Crystal record: LaRuC (P4/nmm)

LaRuC was modelled from LaRuSi (P4/nmm) by replacing Si by C.

We optimised the atoms and lattice with plane-wave PBEsol, keeping the symmetry. For comparison we relaxed it with the machine-learned potential PET-MAD-S 1.6.

Computing times, on virtual CPUs of a shared Intel Xeon (Granite Rapids) server
Method | k-points | One run
PBEsol | 9×9×5 | 37 s on 1 CPU
r2SCAN | 9×9×5 | 32 s on 1 CPU
PET-MAD-S 1.6 | n/a | under 1 s on 1 CPU
One run is the wall time to compute the 6-atom cell from scratch, at fixed geometry with those k-points, plus any analysis of its bands, orbitals and charges, which differs between methods.

The cell's proportions changed by 32% as it relaxed. The formation energy's elemental references include diamond-cubic C. The plasma energy is the unscreened one, from the bands' slopes on the Fermi surface, which was sampled on a fine grid of its own, and not on the k-mesh. It is not the plasmon's energy, which is shifted by transitions between bands. Among metals that have been measured, Drude fits to optical data mostly come within 10% of such values for simple and noble metals. They are up to about 40% lower for transition metals and their compounds, and lower still for strongly correlated ones. The mean over directions is a root mean square. The resistivity is only the part that phonons cause in a perfect, ordered crystal, by the Boltzmann equation with harmonic phonons and no thermal expansion. In tests, half of 39 compounds measured 1.2 to 2 times PBEsol's, in part from their defects. A third measured more, carbides often several times as much, and a few somewhat less. With a mean free path under about 3 nm a real metal's resistivity begins to saturate. That is left out, and may be why PBEsol puts titanium's and vanadium's about 25% high. The mean over directions is the inverse of the mean conductivity, and is near a polycrystal's value.

Tetragonal, P4/nmm (No. 129, origin choice 1), with a = 3.710 Å, c = 8.197 Å
C 2c (1/2, 0, 0.121)
Ru 2a (0, 0, 0)
La 2c (0, 1/2, 0.294)

At 0 K, PBEsol finds no imaginary vibration in a supercell of 108 atoms.

Formation energy (eV/atom): PBEsol gives −0.045, PET-MAD-S 1.6 gives −0.092
Volume per atom (Å³): PBEsol gives 18.81, PET-MAD-S 1.6 gives 19.28
Resistivity from phonons at 300 K (mean over directions), in μΩ cm: PBEsol gives 70.5
Drude plasma energy (mean over directions), in eV: PBEsol gives 3.53

It has no band gap in PBEsol, and the states at the Fermi level are mainly La d and Ru d.